Relaxed structures: Be2Zn2STe3

Biaxial strain was applied to Be2Zn2STe3 in the (001) plane. Positive strain is tensile. Indices refer to the conventional cell of the ordered crystal (Cm). The atoms and the rest of the lattice relaxed, so that the only stress is the imposed one.

Be2Zn2STe3 (Cm), +1% biaxial strain in the (001) plane, relaxed in PBEsol (VASP):
{"group": "Cm", "cell": {"a": 13.239, "b": 4.053, "c": 6.929, "beta": 100.0}, "sites": [["Be", "2a", 0.1208, 0, 0.4075], ["Be", "2a", 0.3914, 0.5, 0.6203], ["S", "2a", 0.0537, 0, 0.6666], ["Te", "2a", 0.072, 0.5, 0.2078], ["Te", "2a", 0.3114, 0, 0.4619], ["Te", "2a", 0.3143, 0.5, 0.9128], ["Zn", "2a", 0.1136, 0.5, 0.8421], ["Zn", "2a", 0.3727, 0, 0.1309]]}

Be2Zn2STe3 (Cm), +2% biaxial strain in the (001) plane, relaxed in PBEsol (VASP):
{"group": "Cm", "cell": {"a": 13.37, "b": 4.093, "c": 6.886, "beta": 100.52}, "sites": [["Be", "2a", 0.1084, 0, 0.3802], ["Be", "2a", 0.3791, 0.5, 0.592], ["S", "2a", 0.4465, 0.5, 0.3328], ["Te", "2a", 0.186, 0, 0.0873], ["Te", "2a", 0.1885, 0.5, 0.5383], ["Te", "2a", 0.4285, 0, 0.7916], ["Zn", "2a", 0.127, 0.5, 0.8702], ["Zn", "2a", 0.386, 0, 0.1576]]}

Be2Zn2STe3 (Cm), +3% biaxial strain in the (001) plane, relaxed in PBEsol (VASP):
{"group": "Cm", "cell": {"a": 13.502, "b": 4.133, "c": 6.843, "beta": 101.05}, "sites": [["Be", "2a", 0.1083, 0, 0.3807], ["Be", "2a", 0.379, 0.5, 0.5915], ["S", "2a", 0.4466, 0.5, 0.3323], ["Te", "2a", 0.1863, 0, 0.0875], ["Te", "2a", 0.1884, 0.5, 0.5385], ["Te", "2a", 0.429, 0, 0.7909], ["Zn", "2a", 0.1268, 0.5, 0.8715], ["Zn", "2a", 0.3857, 0, 0.1571]]}

Be2Zn2STe3 (Cm), +3% biaxial strain in the (001) plane, other dimensions held, relaxed in PBEsol (VASP):
{"group": "Cm", "cell": {"a": 13.501, "b": 4.133, "c": 6.98, "beta": 99.78}, "sites": [["Be", "2a", 0.1085, 0, 0.3799], ["Be", "2a", 0.3794, 0.5, 0.5924], ["S", "2a", 0.4466, 0.5, 0.3333], ["Te", "2a", 0.1858, 0, 0.0863], ["Te", "2a", 0.1884, 0.5, 0.5385], ["Te", "2a", 0.429, 0, 0.7918], ["Zn", "2a", 0.127, 0.5, 0.8706], ["Zn", "2a", 0.3854, 0, 0.1572]]}
